Crystal record: BaSr2MgAs2O (I4mm)

BaSr2MgAs2O was derived from BaSr2CaSb2O (I4mm) by replacing Ca by Mg, then replacing Sb by As.

VASP relaxed the cell in HSE06, with PBE PAW potentials (O, Mg, As, Sr_sv, Ba_sv_GW), a 520 eV cutoff, Gaussian smearing of 0.1 eV, 25% exact exchange screened at 0.2 1/Å, and energies, forces and stresses corrected to twice the k-points along each axis by r2SCAN's change. A copy was also relaxed with r2SCAN (VASP) and the machine-learned potential MACE-MPA-0.

Computing times, on virtual CPUs of a shared Intel Xeon server
Method | k-points | One run
HSE06 (VASP) | 3×3×3 | 8 min on 4 CPUs
r2SCAN (VASP) | 8×8×8 | 4.5 min on 2 CPUs
r2SCAN (VASP, second run) | 8×8×8 | 14 min on 1 CPU
TASK (VASP) | 8×8×8 | 7.4 min on 1 CPU
DD-r2SCANH (VASP) | 4×4×4 | 5.2 min on 16 CPUs
MACE-MPA-0 | n/a | under 1 s on 1 CPU
One run is the wall time to compute the 7-atom cell from scratch, at fixed geometry with those k-points, plus any analysis of its bands, orbitals and charges, which differs between methods. One run of DD-r2SCANH (VASP) leaves out the run for its permittivity. Semilocal runs correct the energies, forces and stresses of HSE06 (VASP) for a coarse k-mesh, and a single run's time leaves them out.

A machine-learned potential finds that this structure, once disturbed, distorts and gains at least 27 meV per atom. The HSE06 k-mesh is coarse, which can put its gap about 0.05 eV off.

Method | Band gap (eV) | Formation energy (eV/atom) | Volume per atom (Å³) | Harmonic-mean electron mass (m_e)
HSE06 | 1.73 | −1.490 | 26.68 | 0.162
r2SCAN | 1.58 | −1.598 | 26.76 | 0.175
MACE-MPA-0 | n/a | −1.379 | 27.17 | n/a

In HSE06 the gap is direct; the valence edge is mainly As p; the conduction edge is mainly As s and Mg s. TASK in the program VASP disagrees on the harmonic-mean electron mass, giving 0.356 m_e. Local-orbital PBEsol in the program SIESTA disagrees on the band gap, giving 0.98 eV.

At 0 K, MACE-MPA-0 finds it unstable, with imaginary vibration at the zone centre (down to 114i cm⁻¹).

data_BaSr2MgAs2O
_symmetry_space_group_name_H-M 'I4mm'
_symmetry_Int_Tables_number 107
_cell_length_a 4.908
_cell_length_b 4.908
_cell_length_c 15.505
_cell_angle_alpha 90
_cell_angle_beta 90
_cell_angle_gamma 90
loop_
_atom_site_label
_atom_site_fract_x
_atom_site_fract_y
_atom_site_fract_z
O1 0 0 0.784
Mg1 0 0 0.6527
Sr1 0 0.5 0.3131
As1 0 0 0.471
As2 0 0 0.1959
Ba1 0 0 0.0073